Crystal record: MoW3O12 (Im-3m)

This crystal was modelled from WO3 (P4/ncc) by relaxing it anew from a structure of space group Pm-3m, then replacing 25% of the W by Mo in an ordered pattern.

We optimised the atoms and lattice with plane-wave PBE, keeping the symmetry. For comparison we relaxed it with the machine-learned potential CHGNet 0.3.0 and r2SCAN.

Computing times, on virtual CPUs of a shared Intel Xeon (Granite Rapids) server
Method | k-points | One run
PBE | 5×5×5 | 26 s on 1 CPU
r2SCAN | 5×5×5 | 21 s on 1 CPU
CHGNet 0.3.0 | n/a | under 1 s on 1 CPU
One run is the wall time to compute the 16-atom cell from scratch, at fixed geometry with those k-points, plus any analysis of its bands, orbitals and charges, which differs between methods.

A machine-learned potential finds that this structure, once disturbed, distorts and gains at least 11 meV per atom. Spin-orbit coupling is left out of the properties listed below, though the crystal holds W.

The crystal is cubic, Im-3m (No. 229), with a = 7.648 Å. Its sites are O 12e (0, 0, 0.250), 12d (0, 1/4, 1/2); Mo 2a (0, 0, 0); W 6b (0, 0, 1/2). Mo has 6 O at 1.91 Å; W has 6 O at 1.91 Å.

At 0 K, PBE finds it unstable, with imaginary vibration at the zone centre (down to 340i cm⁻¹).

Property | PBE | CHGNet 0.3.0 | r2SCAN
Band gap (eV) | 0.42 | n/a | 0.71
Formation energy (eV/atom) | −2.061 | n/a | −2.189
Volume per atom (Å³) | 13.98 | 14.38 | 13.66
Bulk modulus (GPa) | 227 | 189 | 250
Shear modulus (GPa) | 123 | 93 | 134
Debye temperature from elasticity (K) | 612 | 534 | 636

In PBE the gap is nearly direct in this ordered cell; the valence edge is mainly O p; the conduction edge is mainly W d and Mo d.